Crystal record: Ti5Pd (P4/mmm)

The starting structure is a calculated one from the Alexandria database (agm003299290).

How was it computed?
The geometry is from r2SCAN (our DFT code, 500 eV cutoff) under symmetry constraints. Values from PBEsol (our DFT code) follow a separate relaxation.

Computing times, on virtual CPUs of a shared Intel Xeon server
Method | k-points | One run
r2SCAN (our DFT code) | 12×12×3 | 42 s on 1 CPU
PBEsol (our DFT code) | 12×12×3 | 36 s on 1 CPU
rSCAN (GPAW) | 12×12×3 | not given
HSE06 (our DFT code) | 10×10×3 | 62 s on 4 CPUs
HISS+SOC (our DFT code) | 10×10×3 | 3.4 min on 12 CPUs
One run is the wall time to compute the 6-atom cell from scratch, at fixed geometry with those k-points, plus any analysis of its bands, orbitals and charges, which differs between methods.

The plasma energy is the unscreened one, from the bands' slopes on the Fermi surface, which was sampled on a fine grid of its own, and not on the k-mesh. It is not the plasmon's energy, which is shifted by transitions between bands. Among metals that have been measured, Drude fits to optical data mostly come within 10% of such values for simple and noble metals. They are up to about 40% lower for transition metals and their compounds, and lower still for strongly correlated ones. The mean over directions is a root mean square. The product ρλ of resistivity and mean free path follows from the Fermi surface alone, which was sampled on a fine grid of its own, and not on the k-mesh. It assumes one mean free path λ for all electrons, and gives neither ρ nor λ by itself. The smaller it is, the less resistivity a thin film's or wire's surfaces add. As a guide to real films it is rough: among metals that have been measured, fits to resistivity against thickness match it for some, and are larger for most, at times tenfold. The mean over directions is a harmonic one, and can be far from the value in any one direction: here the values in the basal plane and along c differ by a factor of up to 2.0.

Where are the atoms?
The crystal is tetragonal (P4/mmm). Its primitive cell in POSCAR format:
Ti5Pd
1.0
2.9192 0 0
0 2.9192 0
0 0 11.7607
Ti Pd
5 1
Direct
0 0 0
0 0 0.343
0 0 0.657
0.5 0.5 0.1772
0.5 0.5 0.8228
0.5 0.5 0.5

What is known of its stability?
At 0 K, PBEsol finds an imaginary vibration in a supercell of 300 atoms, which may only come from too few k-points, though PBEsol in the program VASP finds no imaginary vibration at the zone centre.

What does the calculation predict?
Method | Formation energy (eV/atom) | Volume per atom (Å³) | Drude plasma energy (mean over directions), in eV | Resistivity times mean free path, ρλ (mean over directions), in 10⁻¹⁶ Ω m²
r2SCAN | −0.182 | 16.70 | 3.40 | 11.76
PBEsol | −0.190 | 16.16 | 3.55 | 10.51

It has no band gap in r2SCAN, and the states at the Fermi level are mainly Ti d. It has none in HSE06 or HISS+SOC either.